Tetragonal Ba3EuH4Cl4 from first principles

This crystal was derived from EuHCl (P4/nmm) by replacing 75% of the Eu by Ba in an ordered pattern.

How was it computed?
PBEsol: plane-wave DFT (our DFT code), gave the structure
HSE06: hybrid DFT (our DFT code), relaxed for itself

Computing times, on virtual CPUs of a shared AMD EPYC server
Method | k-points | One run
PBEsol (our DFT code) | 5×5×5 | 80 s on 1 CPU
r2SCAN (our DFT code) | 5×5×5 | 73 s on 1 CPU
HSE06 (our DFT code) | 3×3×3 | 86 s on 2 CPUs
One run is the wall time to compute the 12-atom cell from scratch, at fixed geometry with those k-points, plus any analysis of its bands, orbitals and charges, which differs between methods. Semilocal runs correct the energies, forces and stresses of HSE06 (our DFT code) for a coarse k-mesh, and a single run's time leaves them out.

PBEsol: Without U the 4f levels lie too near the Fermi level. HSE06: An open 4f shell can settle in one of several states, which need not be the lowest. The HSE06 k-mesh is coarse, which can put its gap about 0.05 eV off. Bulk Ba3EuH4Cl4 was computed with parallel spins. At its relaxed geometry under PBEsol, the lower of two antiparallel starts ends within 15 meV per magnetic atom, so the true order is left open.

Where are the atoms?
{"space_group": "I4mm (No. 107)", "abc_angstrom": [6.018, 6.018, 13.962], "angles": [90, 90, 90], "sites": [["H", "8c", 0.2372, 0.2372, 0.2537], ["Cl", "2a", 0, 0, 0.0772], ["Cl", "2a", 0, 0, 0.5721], ["Cl", "4b", 0, 0.5, 0.4194], ["Ba", "2a", 0, 0, 0.8561], ["Eu", "2a", 0, 0, 0.3484], ["Ba", "4b", 0, 0.5, 0.1463]]}

What does the calculation predict?
Method | Band gap (eV) | Formation energy (eV/atom) | Spin moment per atom (μB) | Volume per atom (Å³)
PBEsol | 0.20 | −1.640 | 0.58 | 21.07
HSE06 | 2.77 | −1.714 | 0.58 | 22.41

The PBEsol gap is so narrow that the bands may be crossed or inverted. PBEsol+SOC in the program VASP has no result, as it failed a test of convergence.

What is known of its stability?
At 0 K, PBEsol finds no imaginary vibration at the zone centre. Its PBEsol energy of mixing from EuHCl and BaHCl in the P4/nmm structure is +17 meV/atom.